Relaxed structures: Cd4Hg3Te7

In Cd4Hg3Te7, one Cd atom in 12 (site 3 of 4) was replaced by Mg or Mn. All runs used one cell of 42 atoms, in which the atoms and the lattice relaxed.

Cd4Hg3Te7 (R3m), relaxed in HSE06:
{"group": "R3m", "cell": {"a": 4.642, "c": 79.518}, "sites": [["Cd", "3a", 0, 0, 0.2857], ["Cd", "3a", 0, 0, 0.4286], ["Cd", "3a", 0, 0, 0.5714], ["Cd", "3a", 0, 0, 0.7143], ["Hg", "3a", 0, 0, 0], ["Hg", "3a", 0, 0, 0.1429], ["Hg", "3a", 0, 0, 0.8571], ["Te", "3a", 0, 0, 0.0358], ["Te", "3a", 0, 0, 0.1786], ["Te", "3a", 0, 0, 0.3215], ["Te", "3a", 0, 0, 0.4643], ["Te", "3a", 0, 0, 0.6072], ["Te", "3a", 0, 0, 0.75], ["Te", "3a", 0, 0, 0.8929]]}

Cd4Hg3Te7 (started in R3m), relaxed in PBEsol:
{"group": "Cm", "cell": {"a": 7.964, "b": 4.597, "c": 26.395, "beta": 95.77}, "sites": [["Cd", "2a", 0.0715, 0.5, 0.7147], ["Cd", "2a", 0.2142, 0.5, 0.1428], ["Cd", "2a", 0.2858, 0, 0.8573], ["Cd", "2a", 0.4284, 0, 0.2854], ["Hg", "2a", 0.1427, 0, 0.4283], ["Hg", "2a", 0.3571, 0.5, 0.5717], ["Hg", "2a", 0.4999, 0.5, 0], ["Te", "2a", 0.0359, 0.5, 0.6076], ["Te", "2a", 0.107, 0, 0.3209], ["Te", "2a", 0.1786, 0.5, 0.0359], ["Te", "2a", 0.25, 0, 0.75], ["Te", "2a", 0.3216, 0.5, 0.4646], ["Te", "2a", 0.3928, 0, 0.1783], ["Te", "2a", 0.4642, 0.5, 0.8926]]}

Cd4Hg3Te7 (started in R3m), relaxed in r2SCAN:
{"group": "Cm", "cell": {"a": 8.042, "b": 4.643, "c": 26.641, "beta": 95.78}, "sites": [["Cd", "2a", 0.0715, 0.5, 0.7146], ["Cd", "2a", 0.2143, 0.5, 0.143], ["Cd", "2a", 0.2858, 0, 0.8573], ["Cd", "2a", 0.4286, 0, 0.2857], ["Hg", "2a", 0.1428, 0, 0.4285], ["Hg", "2a", 0.3571, 0.5, 0.5715], ["Hg", "2a", 0.4999, 0.5, 0.9999], ["Te", "2a", 0.0358, 0.5, 0.6075], ["Te", "2a", 0.107, 0, 0.321], ["Te", "2a", 0.1786, 0.5, 0.0359], ["Te", "2a", 0.25, 0, 0.75], ["Te", "2a", 0.3215, 0.5, 0.4644], ["Te", "2a", 0.3928, 0, 0.1784], ["Te", "2a", 0.4642, 0.5, 0.8925]]}

Mg substituting for Cd (site 3 of 4) in Cd4Hg3Te7 (R3m), 1 in 12, relaxed in HSE06:
42
Lattice="0.0002 -8.0355 0 -6.9592 4.0179 0 2.3197 -1.3393 -26.4828" pbc="T T T"
Hg -4.638 -5.356 -26.477
Hg 0 -5.359 -26.477
Hg -2.321 -1.338 -26.477
Te -2.318 -4.017 -25.528
Te -4.641 0.001 -25.528
Te 0 -0.002 -25.528
Cd -2.312 -4.013 -22.687
Cd -4.647 0.005 -22.687
Cd 0 -0.009 -22.687
Te -4.639 -2.678 -21.753
Te -2.32 1.339 -21.753
Te 0 -2.678 -21.71
Cd -4.639 -2.678 -18.908
Mg 0 -2.679 -18.904
Cd -2.32 1.339 -18.908
Te 0 -5.329 -17.991
Te -2.296 -1.353 -17.991
Te -4.663 2.665 -17.991
Hg 0 -5.355 -15.146
Hg -2.318 -1.34 -15.146
Hg -4.641 2.677 -15.146
Te 0 -8.032 -14.196
Te -2.322 -4.019 -14.196
Te -4.636 -0.002 -14.196
Hg 0 -8.034 -11.359
Hg -2.321 -4.018 -11.359
Hg -4.639 0 -11.359
Te -4.639 -2.678 -10.409
Te 0 -2.678 -10.412
Te -2.32 1.339 -10.409
Cd -4.639 -2.678 -7.567
Cd 0 -2.678 -7.57
Cd -2.32 1.339 -7.567
Te 0 -5.356 -6.622
Te -2.319 -1.339 -6.621
Te -4.64 2.678 -6.622
Cd 0 -5.357 -3.778
Cd -2.319 -1.339 -3.775
Cd -4.64 2.678 -3.778
Te 0.001 -8.035 -2.835
Te -2.32 -4.018 -2.835
Te -4.64 0 -2.835

Mg substituting for Cd (site 3 of 4) in Cd4Hg3Te7 (R3m), 1 in 12, relaxed in PBEsol:
42
Lattice="0.0008 -7.9619 -0.0001 -6.8964 3.9816 0.0002 2.2992 -1.3275 -26.2516" pbc="T T T"
Hg 0.001 -5.309 -26.247
Hg -2.299 -1.327 -26.247
Hg -4.597 2.655 -26.246
Te -2.297 -3.981 -25.305
Te -4.598 0.001 -25.305
Te 0.001 -0.001 -25.305
Cd -2.293 -3.977 -22.497
Cd -4.603 0.004 -22.497
Cd 0 -0.007 -22.497
Te -4.597 -2.654 -21.572
Te -2.299 1.327 -21.572
Te 0 -2.654 -21.543
Cd -4.597 -2.654 -18.759
Mg 0.001 -2.654 -18.75
Cd -2.298 1.327 -18.759
Te 0.001 -5.296 -17.84
Te -2.287 -1.333 -17.84
Te -4.607 2.648 -17.839
Hg -4.596 -5.307 -15.016
Hg 0.001 -5.309 -15.017
Hg -2.299 -1.327 -15.016
Te 0.002 -7.961 -14.062
Te -2.298 -3.982 -14.061
Te -4.596 -0.001 -14.062
Hg -2.299 -3.981 -11.249
Hg -4.597 0 -11.249
Hg 0 0.001 -11.249
Te -4.597 -2.654 -10.303
Te 0 -2.654 -10.305
Te -2.299 1.327 -10.303
Cd -4.597 -2.653 -7.49
Cd 0 -2.654 -7.492
Cd -2.299 1.327 -7.49
Te 0.001 -5.308 -6.562
Te -2.298 -1.327 -6.561
Te -4.598 2.654 -6.562
Cd 0.001 -5.308 -3.745
Cd -2.298 -1.327 -3.743
Cd -4.598 2.654 -3.744
Te -2.298 -3.981 -2.817
Te -4.597 0 -2.816
Te 0.001 0 -2.817

Mg substituting for Cd (site 3 of 4) in Cd4Hg3Te7 (R3m), 1 in 12, relaxed in r2SCAN:
42
Lattice="0.0003 -8.0375 0 -6.9611 4.019 0 2.3204 -1.3397 -26.485" pbc="T T T"
Hg -4.638 -5.357 -26.48
Hg 0 -5.361 -26.48
Hg -2.323 -1.338 -26.48
Te -2.318 -4.017 -25.525
Te -4.643 0.001 -25.525
Te 0 -0.003 -25.525
Cd -2.312 -4.014 -22.688
Cd -4.649 0.005 -22.688
Cd 0 -0.009 -22.688
Te -4.64 -2.679 -21.758
Te -2.32 1.34 -21.758
Te 0 -2.679 -21.715
Cd -4.64 -2.679 -18.913
Mg 0 -2.679 -18.91
Cd -2.32 1.34 -18.913
Te 0 -5.331 -18.003
Te -2.297 -1.353 -18.003
Te -4.664 2.666 -18.003
Hg 0 -5.358 -15.151
Hg -2.32 -1.34 -15.151
Hg -4.641 2.679 -15.151
Te 0.001 -8.035 -14.196
Te -2.322 -4.02 -14.196
Te -4.638 -0.001 -14.196
Hg 0 -8.036 -11.357
Hg -2.322 -4.019 -11.357
Hg -4.64 0 -11.357
Te -4.64 -2.679 -10.4
Te 0 -2.679 -10.403
Te -2.32 1.34 -10.4
Cd -4.64 -2.679 -7.561
Cd 0 -2.679 -7.565
Cd -2.321 1.339 -7.561
Te 0 -5.358 -6.622
Te -2.32 -1.34 -6.62
Te -4.641 2.679 -6.622
Cd 0 -5.358 -3.778
Cd -2.32 -1.34 -3.775
Cd -4.641 2.679 -3.778
Te 0.001 -8.037 -2.841
Te -2.32 -4.02 -2.841
Te -4.641 0 -2.841

Mn substituting for Cd (site 3 of 4) in Cd4Hg3Te7 (R3m), 1 in 12, spin-polarized, relaxed in HSE06:
42
Lattice="0.0002 -8.0309 0 -6.9552 4.0156 0 2.3184 -1.3385 -26.4652" pbc="T T T"
Hg -4.634 -5.352 -26.454
Hg 0 -5.357 -26.454
Hg -2.321 -1.337 -26.454
Te -2.315 -4.013 -25.502
Te -4.64 0.002 -25.503
Te 0 -0.004 -25.502
Cd -2.307 -4.009 -22.662
Cd -4.648 0.007 -22.662
Cd 0 -0.013 -22.662
Te -4.637 -2.677 -21.735
Te 0 -2.677 -21.664
Te -2.318 1.338 -21.735
Cd -4.637 -2.677 -18.892
Mn 0 -2.677 -18.891
Cd -2.318 1.339 -18.892
Te 0 -5.301 -17.992
Te -2.273 -1.365 -17.992
Te -4.682 2.651 -17.992
Hg 0 -5.347 -15.146
Hg -2.313 -1.342 -15.146
Hg -4.643 2.674 -15.146
Te 0 -8.025 -14.195
Te -2.324 -4.019 -14.195
Te -4.631 -0.003 -14.195
Hg 0 -8.029 -11.358
Hg -2.32 -4.016 -11.358
Hg -4.635 -0.001 -11.359
Te -4.637 -2.677 -10.405
Te 0 -2.677 -10.411
Te -2.319 1.338 -10.405
Cd -4.636 -2.676 -7.564
Cd -0.001 -2.677 -7.569
Cd -2.319 1.338 -7.564
Te 0 -5.353 -6.618
Te -2.318 -1.339 -6.616
Te -4.638 2.677 -6.618
Cd 0 -5.353 -3.774
Cd -2.318 -1.339 -3.77
Cd -4.637 2.677 -3.774
Te 0.001 -8.03 -2.829
Te -2.318 -4.017 -2.829
Te -4.637 0 -2.829

Mn substituting for Cd (site 3 of 4) in Cd4Hg3Te7 (R3m), 1 in 12, spin-polarized, relaxed in PBEsol:
42
Lattice="0.0005 -7.9464 0 -6.8825 3.9736 0.0001 2.2945 -1.3247 -26.1772" pbc="T T T"
Hg -4.582 -5.294 -26.155
Hg 0 -5.305 -26.155
Hg -2.3 -1.321 -26.155
Te -2.286 -3.969 -25.206
Te -4.595 0.004 -25.207
Te 0.001 -0.009 -25.206
Cd -2.272 -3.96 -22.403
Cd -4.61 0.013 -22.403
Cd 0 -0.025 -22.403
Te -4.588 -2.649 -21.499
Te -2.294 1.324 -21.499
Te 0 -2.649 -21.367
Cd -4.588 -2.648 -18.692
Mn 0 -2.649 -18.689
Cd -2.294 1.324 -18.692
Te 0.001 -5.199 -17.832
Te -2.208 -1.374 -17.831
Te -4.674 2.599 -17.831
Hg 0.001 -5.288 -15.005
Hg -2.285 -1.33 -15.004
Hg -4.597 2.644 -15.005
Te 0.001 -7.937 -14.051
Te -2.302 -3.979 -14.051
Te -4.579 -0.005 -14.051
Hg 0 -7.942 -11.236
Hg -2.298 -3.975 -11.236
Hg -4.585 -0.001 -11.236
Te -4.588 -2.648 -10.287
Te 0 -2.649 -10.299
Te -2.294 1.324 -10.287
Cd -4.587 -2.648 -7.475
Cd -0.001 -2.648 -7.487
Cd -2.294 1.323 -7.475
Te 0 -5.296 -6.547
Te -2.292 -1.325 -6.54
Te -4.59 2.648 -6.546
Cd 0.001 -5.297 -3.732
Cd -2.293 -1.325 -3.724
Cd -4.589 2.648 -3.732
Te 0.003 -7.945 -2.796
Te -2.294 -3.976 -2.796
Te -4.589 0.001 -2.796

Mn substituting for Cd (site 3 of 4) in Cd4Hg3Te7 (R3m), 1 in 12, spin-polarized, relaxed in r2SCAN:
42
Lattice="0.0003 -8.0294 0 -6.954 4.0149 -0.0001 2.3179 -1.3382 -26.452" pbc="T T T"
Hg 0 -5.359 -26.437
Hg -4.63 -5.349 -26.437
Hg -2.324 -1.335 -26.437
Te -2.312 -4.011 -25.478
Te -4.642 0.004 -25.479
Te 0 -0.007 -25.478
Cd -2.303 -4.006 -22.642
Cd -4.651 0.009 -22.642
Cd 0 -0.017 -22.642
Te -4.636 -2.676 -21.724
Te -2.318 1.338 -21.724
Te 0 -2.677 -21.632
Cd -4.636 -2.676 -18.882
Mn 0 -2.676 -18.886
Cd -2.318 1.338 -18.882
Te 0 -5.28 -18.004
Te -2.255 -1.374 -18.004
Te -4.699 2.64 -18.004
Hg -0.001 -5.344 -15.151
Hg -2.311 -1.342 -15.151
Hg -4.644 2.673 -15.151
Te 0 -8.021 -14.194
Te -2.325 -4.019 -14.194
Te -4.629 -0.004 -14.194
Hg 0 -8.026 -11.354
Hg -2.321 -4.016 -11.354
Hg -4.634 -0.001 -11.355
Te -4.636 -2.676 -10.393
Te 0 -2.676 -10.401
Te -2.318 1.338 -10.393
Cd -4.635 -2.676 -7.555
Cd -0.001 -2.676 -7.563
Cd -2.318 1.337 -7.555
Te 0 -5.352 -6.614
Te -2.317 -1.339 -6.609
Te -4.637 2.676 -6.614
Cd 0 -5.352 -3.771
Cd -2.317 -1.339 -3.765
Cd -4.637 2.676 -3.771
Te 0.002 -8.028 -2.83
Te -2.318 -4.017 -2.83
Te -4.637 0.001 -2.83
